Relaxed structures: Fe4Rh5Zn

In Fe4Rh5Zn, every Fe atom was replaced by Co or Ni. Each began in the structure of Fe4Rh5Zn, and the atoms and the lattice relaxed within its symmetry.

Fe4Rh5Zn (P4/mmm), spin-polarized, relaxed in PBEsol (VASP):
{"group": "P4/mmm", "cell": {"a": 2.967, "c": 14.814}, "sites": [["Fe", "2g", 0, 0, 0.1001], ["Fe", "2g", 0, 0, 0.3012], ["Rh", "1c", 0.5, 0.5, 0], ["Rh", "2h", 0.5, 0.5, 0.1991], ["Rh", "2h", 0.5, 0.5, 0.3969], ["Zn", "1b", 0, 0, 0.5]]}

Ni4Rh5Zn (P4/mmm), unstable to distortion according to a learned potential, relaxed in PBEsol (VASP):
{"group": "P4/mmm", "cell": {"a": 2.997, "c": 13.69}, "sites": [["Ni", "2g", 0, 0, 0.097], ["Ni", "2g", 0, 0, 0.2911], ["Rh", "1c", 0.5, 0.5, 0], ["Rh", "2h", 0.5, 0.5, 0.195], ["Rh", "2h", 0.5, 0.5, 0.3923], ["Zn", "1b", 0, 0, 0.5]]}
